Relaxed structures: ScAgHfS4

A uniaxial stress strained ScAgHfS4 along [010]. Positive strain is tensile. Indices refer to the conventional cell of the ordered crystal (Imma). On the cubic axes of the simpler crystal in which Sc and Hf aren't told apart, [010] is of the type <110>. The atoms and the rest of the lattice relaxed, so that the only stress is the imposed one.

ScAgHfS4 (Imma), relaxed in PBEsol (Quantum ESPRESSO):
{"group": "Imma", "cell": {"a": 7.458, "b": 7.499, "c": 10.602}, "sites": [["Ag", "4e", 0, 0.25, 0.6214], ["Hf", "4c", 0.25, 0.25, 0.25], ["S", "8h", 0, 0.0184, 0.2436], ["S", "8i", 0.2323, 0.25, 0.0123], ["Sc", "4a", 0, 0, 0]]}

ScAgHfS4 (Imma), -1% uniaxial strain along [010], relaxed in HSE06 (VASP):
{"group": "Imma", "cell": {"a": 7.53, "b": 7.53, "c": 10.792}, "sites": [["Ag", "4e", 0, 0.25, 0.62], ["Hf", "4c", 0.25, 0.25, 0.25], ["S", "8h", 0, 0.0209, 0.2419], ["S", "8i", 0.2316, 0.25, 0.0162], ["Sc", "4a", 0, 0, 0]]}

ScAgHfS4 (Imma), -1% uniaxial strain along [010], relaxed in PBEsol (Quantum ESPRESSO):
{"group": "Imma", "cell": {"a": 7.424, "b": 7.464, "c": 10.668}, "sites": [["Ag", "4e", 0, 0.25, 0.1304], ["Hf", "4b", 0, 0, 0.5], ["S", "8h", 0, 0.0165, 0.7363], ["S", "8i", 0.2334, 0.25, 0.5076], ["Sc", "4d", 0.25, 0.25, 0.75]]}

ScAgHfS4 (Imma), -1% uniaxial strain along [010], relaxed in r2SCAN (VASP):
{"group": "Imma", "cell": {"a": 7.514, "b": 7.521, "c": 10.78}, "sites": [["Ag", "4e", 0, 0.25, 0.1297], ["Hf", "4b", 0, 0, 0.5], ["S", "8h", 0, 0.0168, 0.7344], ["S", "8i", 0.2303, 0.25, 0.5076], ["Sc", "4d", 0.25, 0.25, 0.75]]}

ScAgHfS4 (Imma), -2% uniaxial strain along [010], relaxed in HSE06 (VASP):
{"group": "Imma", "cell": {"a": 7.454, "b": 7.534, "c": 10.857}, "sites": [["Ag", "4e", 0, 0.25, 0.1317], ["Hf", "4b", 0, 0, 0.5], ["S", "8h", 0, 0.0172, 0.7325], ["S", "8i", 0.2309, 0.25, 0.5091], ["Sc", "4d", 0.25, 0.25, 0.75]]}

ScAgHfS4 (Imma), -2% uniaxial strain along [010], relaxed in PBEsol (Quantum ESPRESSO):
{"group": "Imma", "cell": {"a": 7.349, "b": 7.47, "c": 10.734}, "sites": [["Ag", "4e", 0, 0.25, 0.1321], ["Hf", "4b", 0, 0, 0.5], ["S", "8h", 0, 0.0153, 0.7349], ["S", "8i", 0.2353, 0.25, 0.5087], ["Sc", "4d", 0.25, 0.25, 0.75]]}

ScAgHfS4 (Imma), -2% uniaxial strain along [010], relaxed in r2SCAN (VASP):
{"group": "Imma", "cell": {"a": 7.438, "b": 7.525, "c": 10.847}, "sites": [["Ag", "4e", 0, 0.25, 0.1315], ["Hf", "4b", 0, 0, 0.5], ["S", "8h", 0, 0.0157, 0.733], ["S", "8i", 0.2322, 0.25, 0.5086], ["Sc", "4d", 0.25, 0.25, 0.75]]}

ScAgHfS4 (Imma), -3% uniaxial strain along [010], relaxed in HSE06 (VASP):
{"group": "Imma", "cell": {"a": 7.378, "b": 7.539, "c": 10.921}, "sites": [["Ag", "4e", 0, 0.25, 0.1334], ["Hf", "4b", 0, 0, 0.5], ["S", "8h", 0, 0.0161, 0.7312], ["S", "8i", 0.2328, 0.25, 0.5101], ["Sc", "4d", 0.25, 0.25, 0.75]]}

ScAgHfS4 (Imma), -3% uniaxial strain along [010], relaxed in PBEsol (Quantum ESPRESSO):
{"group": "Imma", "cell": {"a": 7.274, "b": 7.476, "c": 10.799}, "sites": [["Ag", "4e", 0, 0.25, 0.1338], ["Hf", "4b", 0, 0, 0.5], ["S", "8h", 0, 0.0141, 0.7335], ["S", "8i", 0.2372, 0.25, 0.5098], ["Sc", "4d", 0.25, 0.25, 0.75]]}

ScAgHfS4 (Imma), -3% uniaxial strain along [010], relaxed in r2SCAN (VASP):
{"group": "Imma", "cell": {"a": 7.362, "b": 7.53, "c": 10.912}, "sites": [["Ag", "4e", 0, 0.25, 0.1334], ["Hf", "4b", 0, 0, 0.5], ["S", "8h", 0, 0.0145, 0.7317], ["S", "8i", 0.2341, 0.25, 0.5097], ["Sc", "4d", 0.25, 0.25, 0.75]]}

ScAgHfS4 (Imma), -3% uniaxial strain along [010], other dimensions held, relaxed in HSE06 (VASP):
{"group": "Imma", "cell": {"a": 7.378, "b": 7.525, "c": 10.727}, "sites": [["Ag", "4e", 0, 0.25, 0.3673], ["Hf", "4a", 0, 0, 0], ["S", "8h", 0, 0.0172, 0.766], ["S", "8i", 0.2317, 0.25, 0.9917], ["Sc", "4d", 0.25, 0.25, 0.75]]}

ScAgHfS4 (Imma), -3% uniaxial strain along [010], other dimensions held, relaxed in PBEsol (Quantum ESPRESSO):
{"group": "Imma", "cell": {"a": 7.274, "b": 7.458, "c": 10.601}, "sites": [["Ag", "4e", 0, 0.25, 0.3667], ["Hf", "4a", 0, 0, 0], ["S", "8h", 0, 0.0155, 0.7636], ["S", "8i", 0.236, 0.25, 0.992], ["Sc", "4d", 0.25, 0.25, 0.75]]}

ScAgHfS4 (Imma), -3% uniaxial strain along [010], other dimensions held, relaxed in r2SCAN (VASP):
{"group": "Imma", "cell": {"a": 7.362, "b": 7.517, "c": 10.714}, "sites": [["Ag", "4e", 0, 0.25, 0.3672], ["Hf", "4a", 0, 0, 0], ["S", "8h", 0, 0.0158, 0.7655], ["S", "8i", 0.233, 0.25, 0.9921], ["Sc", "4d", 0.25, 0.25, 0.75]]}
